Crystal record: La6SbAs2Te3 (C2/m)

This crystal was derived from La2AsSe (P4/mmm) by replacing Se by Te, then replacing 33.3% of the As by Sb in an ordered pattern.

Method
r2SCAN: meta-GGA DFT (our DFT code), gave the structure
HSE06: hybrid DFT (our DFT code), relaxed for itself
PBEsol: plane-wave DFT (our DFT code), relaxed for itself

Computing times, on virtual CPUs of a shared AMD EPYC server
Method | k-points | One run
r2SCAN (our DFT code) | 6×6×4 | 2.1 min on 2 CPUs
PBEsol (our DFT code) | 6×6×4 | 2.1 min on 1 CPU
SCAN (VASP) | 6×6×4 | not given
HSE06 (our DFT code) | 6×6×4 | 2 min on 12 CPUs
One run is the wall time to compute the 12-atom cell from scratch, at fixed geometry with those k-points, plus any analysis of its bands, orbitals and charges, which differs between methods.

HSE06 tends to make a metal's bands too wide and its moments too large, so a GGA is often nearer to measurement. The density of states is a broadened average over interpolated bands, and can be 20% or more from the value at the Fermi level itself.

Structure
The crystal is monoclinic (C2/m). Its primitive cell in POSCAR format:
La6SbAs2Te3
1.0
4.533 -4.533 0
-4.5316 0.0014 -6.3985
4.5303 4.5303 -6.3986
Sb As Te La
1 2 3 6
Direct
0.8333 0.6667 0.8333
0.1685 0.3371 0.1674
0.4981 0.9962 0.4993
0.8333 0.6667 0.3333
0.1664 0.3328 0.6662
0.5002 0.0005 0.0005
0.0064 0.0127 0.0059
0.3333 0.6667 0.3333
0.6603 0.3206 0.6608
0.6618 0.3236 0.1768
0.0049 0.0097 0.4898
0.3333 0.6667 0.8333

Stability
At 0 K, r2SCAN finds no imaginary vibration at the zone centre.

Properties
Property | r2SCAN | HSE06 | PBEsol
Formation energy (eV/atom) | −1.799 | −1.781 | −1.534
Volume per atom (Å³) | 32.85 | 32.37 | 31.37
Bulk modulus (GPa) | n/a | n/a | 65
Density of states within 0.4 eV of E_F (states/eV per atom) | 0.45 | 0.35 | 0.46
Shear modulus (GPa) | n/a | n/a | 34
Debye temperature from elasticity (K) | n/a | n/a | 239

It has no band gap in r2SCAN. It has none in HSE06 either. N12 in the program VASP disagrees on the density of states within 0.4 eV of E_F, giving 0.66 states/eV per atom.